MgBe2Se2S (Cc)

This crystal was built from MgBe2Se3 (Cc) by replacing 33.3% of the Se by S in an ordered pattern.

How was it computed?
Structure relaxed by r2SCAN in our DFT code. Also run on that structure: the hybrid HSE06 (VASP). Relaxed separately: PBEsol (our DFT code).

Computing times, on virtual CPUs of a shared AMD EPYC server
Method | k-points | One run
r2SCAN (our DFT code) | 5×5×4 | 1.7 min on 1 CPU
PBEsol (our DFT code) | 5×5×4 | 62 s on 1 CPU
HSE06 (VASP) | 3×3×2 | not given
One run is the wall time to compute the 12-atom cell from scratch, at fixed geometry with those k-points, plus any analysis of its bands, orbitals and charges, which differs between methods.

The formation energy's elemental references include the S8 molecule.

Where are the atoms?
The crystal is monoclinic (Cc). Its primitive cell in fractional coordinates:
a, b, c = 6.539, 6.539, 6.496 Å; α, β, γ = 98.99°, 98.99°, 120.64°
Be 0.598 0.4298 0.9985
Be 0.4298 0.598 0.4985
Be 0.2426 0.7414 0.9974
Be 0.7414 0.2426 0.4974
Mg 0.9088 0.0723 0.986
Mg 0.0723 0.9088 0.486
S 0.9548 0.7537 0.0947
S 0.7537 0.9548 0.5947
Se 0.1277 0.5953 0.6289
Se 0.5953 0.1277 0.1289
Se 0.3239 0.4861 0.1321
Se 0.4861 0.3239 0.6321

What does the calculation predict?
Band gap (eV): r2SCAN gives 3.32, HSE06 gives 3.76, PBEsol gives 2.67
Formation energy (eV/atom): r2SCAN gives −1.161, PBEsol gives −0.993
Volume per atom (Å³): r2SCAN gives 18.90, PBEsol gives 18.60
Mean static permittivity: r2SCAN gives 7.5, PBEsol gives 7.9

In r2SCAN the gap is indirect; the valence edge is mainly Se p and S p; the conduction edge is mainly Be p and Mg p.

What is known of its stability?
At 0 K, r2SCAN finds no imaginary vibration at the zone centre. Its r2SCAN energy of mixing from MgBe2Se3 and MgBe2S3 in the Cc structure is −7 meV/atom.